Relaxed structures: InBi3Se2Te4

In InBi3Se2Te4, every In atom was replaced by Sc, Ga or As. Each began in the structure of InBi3Se2Te4, and the atoms and the lattice relaxed within its symmetry.

ScBi3Se2Te4 (Imm2), unstable to distortion according to a learned potential, relaxed in PBEsol (VASP):
{"group": "Imm2", "cell": {"a": 3.904, "b": 5.993, "c": 24.937}, "sites": [["Bi", "2b", 0, 0.5, 0.0949], ["Bi", "2b", 0, 0.5, 0.3061], ["Bi", "2b", 0, 0.5, 0.9049], ["Sc", "2b", 0, 0.5, 0.6936], ["Se", "2a", 0, 0, 0.1223], ["Se", "2a", 0, 0, 0.4952], ["Te", "2a", 0, 0, 0.2818], ["Te", "2a", 0, 0, 0.6948], ["Te", "2a", 0, 0, 0.9042], ["Te", "2b", 0, 0.5, 0.5023]]}

GaBi3Se2Te4 (Imm2), unstable to distortion according to a learned potential, relaxed in PBEsol (VASP):
{"group": "Imm2", "cell": {"a": 4.137, "b": 6.152, "c": 22.802}, "sites": [["Bi", "2b", 0, 0.5, 0.0974], ["Bi", "2b", 0, 0.5, 0.303], ["Bi", "2b", 0, 0.5, 0.8984], ["Ga", "2b", 0, 0.5, 0.6893], ["Se", "2a", 0, 0, 0.1146], ["Se", "2a", 0, 0, 0.4966], ["Te", "2a", 0, 0, 0.2929], ["Te", "2a", 0, 0, 0.6955], ["Te", "2a", 0, 0, 0.9046], ["Te", "2b", 0, 0.5, 0.5076]]}

AsBi3Se2Te4 (Imm2), unstable to distortion according to a learned potential, relaxed in PBEsol (VASP):
{"group": "Imm2", "cell": {"a": 4.08, "b": 6.1, "c": 23.191}, "sites": [["As", "2b", 0, 0.5, 0.6911], ["Bi", "2b", 0, 0.5, 0.0952], ["Bi", "2b", 0, 0.5, 0.305], ["Bi", "2b", 0, 0.5, 0.8983], ["Se", "2a", 0, 0, 0.1155], ["Se", "2a", 0, 0, 0.4948], ["Te", "2a", 0, 0, 0.2897], ["Te", "2a", 0, 0, 0.694], ["Te", "2a", 0, 0, 0.9059], ["Te", "2b", 0, 0.5, 0.5106]]}

AsBi3Se2Te4 (Imm2), held on the lattice of InBi3Se2Te4, relaxed in r2SCAN (VASP):
{"group": "Imm2", "cell": {"a": 4.349, "b": 6.282, "c": 22.984}, "sites": [["As", "2b", 0, 0.5, 0.6836], ["Bi", "2b", 0, 0.5, 0.0953], ["Bi", "2b", 0, 0.5, 0.3059], ["Bi", "2b", 0, 0.5, 0.9022], ["Se", "2a", 0, 0, 0.1173], ["Se", "2a", 0, 0, 0.496], ["Te", "2a", 0, 0, 0.3036], ["Te", "2a", 0, 0, 0.688], ["Te", "2a", 0, 0, 0.8998], ["Te", "2b", 0, 0.5, 0.5084]]}

AsBi3Se2Te4 (Imm2), held on the lattice of InBi3Se2Te4, relaxed in PBEsol (VASP):
{"group": "Imm2", "cell": {"a": 4.317, "b": 6.237, "c": 22.319}, "sites": [["As", "2b", 0, 0.5, 0.6888], ["Bi", "2b", 0, 0.5, 0.0948], ["Bi", "2b", 0, 0.5, 0.3047], ["Bi", "2b", 0, 0.5, 0.8983], ["Se", "2a", 0, 0, 0.115], ["Se", "2a", 0, 0, 0.4959], ["Te", "2a", 0, 0, 0.2933], ["Te", "2a", 0, 0, 0.6929], ["Te", "2a", 0, 0, 0.9045], ["Te", "2b", 0, 0.5, 0.5116]]}
